Relaxed structures: SrHfN2

In SrHfN2, every Hf atom was replaced by C or Zr. Each began in the structure of SrHfN2, and the atoms and the lattice relaxed within its symmetry.

SrCN2 (R-3m), unstable to distortion according to a learned potential, relaxed in LDA (VASP):
{"group": "R-3m", "cell": {"a": 2.887, "c": 16.186}, "sites": [["C", "3b", 0, 0, 0.5], ["N", "6c", 0, 0, 0.2207], ["Sr", "3a", 0, 0, 0]]}
